Relaxed structures: Ti2V2C3

Films of Ti2V2C3 with (001) faces were cut to different thicknesses. Each has the bulk's composition, and bare surfaces. Indices refer to the conventional cell of the ordered crystal (C2/m). The in-plane lattice was held at the bulk's, and all atoms relaxed.

The (001) surface of Ti2V2C3 (C2/m), 4.9 Å film, relaxed in PBEsol:
7
Lattice="3 0 0 -1.5 4.9874 0 0 0 16.4882" pbc="T T F"
V 1.5 2.809 6.604
C 0 1.594 6.876
Ti 1.5 0.178 7.569
C 1.5 3.785 8.244
Ti 0 2.404 8.919
C 1.5 0.987 9.612
V 1.5 4.76 9.885

The (001) surface of Ti2V2C3 (C2/m), 9.9 Å film, spin-polarized, relaxed in PBEsol:
14
Lattice="3 0 0 -1.5 4.9874 0 0 0 21.4244" pbc="T T F"
V 1.5 2.791 6.608
C 0 1.586 6.886
Ti 1.5 0.201 7.625
C 1.5 3.793 8.218
Ti 0 2.455 8.957
C 1.5 1.019 9.511
V 1.5 4.775 9.991
V 1.5 1.591 11.434
C 0 0.36 11.914
Ti 0 3.911 12.467
C 1.5 2.573 13.206
Ti 0 1.178 13.799
C 0 4.781 14.538
V 1.5 3.576 14.817

The (001) surface of Ti2V2C3 (C2/m), 14.8 Å film, spin-polarized, relaxed in PBEsol:
21
Lattice="3 0 0 -1.5 4.9874 0 0 0 26.3606" pbc="T T F"
V 1.5 2.791 6.611
C 0 1.585 6.886
Ti 1.5 0.196 7.623
C 1.5 3.792 8.224
Ti 0 2.452 8.957
C 1.5 1.015 9.512
V 1.5 4.778 9.992
V 1.5 1.597 11.436
C 0 0.373 11.919
Ti 0 3.934 12.527
C 1.5 2.582 13.18
Ti 0 1.229 13.834
C 0 4.79 14.441
V 1.5 3.567 14.924
V 1.5 0.385 16.369
C 1.5 4.148 16.848
Ti 0 2.712 17.404
C 1.5 1.371 18.137
Ti 1.5 4.968 18.738
C 0 3.578 19.474
V 1.5 2.372 19.75
